Relaxed structures: MgGeP2

In MgGeP2, one Ge atom in 10 was replaced by Mo or Pd. All runs used one cell of 40 atoms, in which the atoms and the lattice relaxed.

Mo substituting for Ge in MgGeP2 (I-42d), 1 in 10, relaxed in r2SCAN:
{"group": "I-4", "cell": {"a": 12.861, "c": 10.71}, "sites": [["Ge", "2a", 0, 0, 0], ["Ge", "8g", 0.1005, 0.7997, 0.7496], ["Ge", "8g", 0.1024, 0.2952, 0.5049], ["Mg", "2b", 0, 0, 0.5], ["Mg", "2d", 0, 0.5, 0.75], ["Mg", "8g", 0.0961, 0.8002, 0.2459], ["Mg", "8g", 0.0993, 0.3019, 0.0025], ["Mo", "2c", 0, 0.5, 0.25], ["P", "8g", 0.0373, 0.1452, 0.8766], ["P", "8g", 0.0431, 0.6627, 0.6254], ["P", "8g", 0.0602, 0.6325, 0.1235], ["P", "8g", 0.0622, 0.1546, 0.3752], ["P", "8g", 0.2421, 0.7459, 0.8695]]}

Mo substituting for Ge in MgGeP2 (I-42d), 1 in 10, relaxed in PBEsol:
{"group": "I-4", "cell": {"a": 12.867, "c": 10.627}, "sites": [["Ge", "2c", 0, 0.5, 0.25], ["Ge", "8g", 0.1008, 0.2989, 0.9995], ["Ge", "8g", 0.1024, 0.7944, 0.755], ["Mg", "2a", 0, 0, 0], ["Mg", "2d", 0, 0.5, 0.75], ["Mg", "8g", 0.0958, 0.3019, 0.4939], ["Mg", "8g", 0.0987, 0.8032, 0.2556], ["Mo", "2b", 0, 0, 0.5], ["P", "8g", 0.0363, 0.6466, 0.1283], ["P", "8g", 0.0432, 0.1622, 0.8747], ["P", "8g", 0.062, 0.1319, 0.3759], ["P", "8g", 0.0621, 0.6541, 0.6245], ["P", "8g", 0.2432, 0.2456, 0.1184]]}

Pd substituting for Ge in MgGeP2 (I-42d), 1 in 10, relaxed in r2SCAN:
{"group": "I-4", "cell": {"a": 12.965, "c": 10.467}, "sites": [["Ge", "2a", 0, 0, 0], ["Ge", "8g", 0.1007, 0.2026, 0.2507], ["Ge", "8g", 0.1011, 0.7012, 0.5028], ["Mg", "2b", 0, 0, 0.5], ["Mg", "2c", 0, 0.5, 0.25], ["Mg", "8g", 0.0979, 0.6964, 0.991], ["Mg", "8g", 0.1005, 0.1938, 0.7522], ["P", "8g", 0.0347, 0.8524, 0.1206], ["P", "8g", 0.0431, 0.3388, 0.3782], ["P", "8g", 0.0618, 0.3609, 0.8666], ["P", "8g", 0.0629, 0.8457, 0.6267], ["P", "8g", 0.2394, 0.257, 0.1267], ["Pd", "2d", 0, 0.5, 0.75]]}

Pd substituting for Ge in MgGeP2 (I-42d), 1 in 10, relaxed in PBEsol:
{"group": "I-4", "cell": {"a": 12.995, "c": 10.331}, "sites": [["Ge", "2b", 0, 0, 0.5], ["Ge", "8g", 0.1009, 0.2985, 0.0038], ["Ge", "8g", 0.1011, 0.7962, 0.7508], ["Mg", "2a", 0, 0, 0], ["Mg", "2d", 0, 0.5, 0.75], ["Mg", "8g", 0.0969, 0.3048, 0.4865], ["Mg", "8g", 0.1009, 0.8086, 0.2541], ["P", "8g", 0.0334, 0.1493, 0.6182], ["P", "8g", 0.0433, 0.6605, 0.8795], ["P", "8g", 0.0629, 0.1538, 0.1278], ["P", "8g", 0.0633, 0.6388, 0.3626], ["P", "8g", 0.2402, 0.7423, 0.6269], ["Pd", "2c", 0, 0.5, 0.25]]}
